Crystal record: Co3Pd3Ni2 (Pmm2)

The starting structure is that of Pd (Fm-3m), with 3/8 of the Pd replaced by Co and 1/4 of the Pd replaced by Ni in one ordered arrangement.

Method
VASP relaxed the cell in PBEsol, with PBE PAW potentials (Co, Ni, Pd), a 500 eV cutoff, Gaussian smearing of 0.1 eV. That geometry also served for LAK (VASP). A copy was also relaxed with the machine-learned potential PET-OMat-S.

Computing times, on virtual CPUs of a shared Intel Xeon server
Method | k-points | One run
PBEsol (VASP) | 15×11×4 | 3.1 min on 12 CPUs
LAK (VASP) | 15×11×4 | 27 min on 8 CPUs
PET-OMat-S | n/a | under 1 s on 1 CPU
One run is the wall time to compute the 8-atom cell from scratch, at fixed geometry with those k-points, plus any analysis of its bands, orbitals and charges, which differs between methods.

The spins were started parallel, and another order may lie lower.

Properties
Formation energy (eV/atom): PBEsol gives 0.064, PET-OMat-S gives 0.052
Spin moment per atom (μB): PBEsol gives 0.96, LAK gives 1.06
Volume per atom (Å³): PBEsol gives 12.11, PET-OMat-S gives 12.65
Bulk modulus (GPa): PET-OMat-S gives 156

It has no band gap in PBEsol, and the states at the Fermi level are mainly Co d and Ni d.

Stability
At 0 K, PET-OMat-S finds no imaginary vibration in a supercell of 64 atoms. In PBEsol it is unstable against its elements.

Structure
The crystal is orthorhombic (Pmm2). Its primitive cell in JSON:
{"lattice_angstrom": [[2.608, 0.0, 0.0], [0.0, 3.5595, 0.0], [0.0, 0.0, 10.433]], "species": ["Co", "Co", "Co", "Ni", "Ni", "Pd", "Pd", "Pd"], "fractional": [[0.5, 0.5, 0.6189], [0.0, 0.0, 0.5089], [0.0, 0.0, 0.2496], [0.0, 0.0, 0.9936], [0.5, 0.5, 0.8782], [0.0, 0.0, 0.7502], [0.5, 0.5, 0.3786], [0.5, 0.5, 0.1219]]}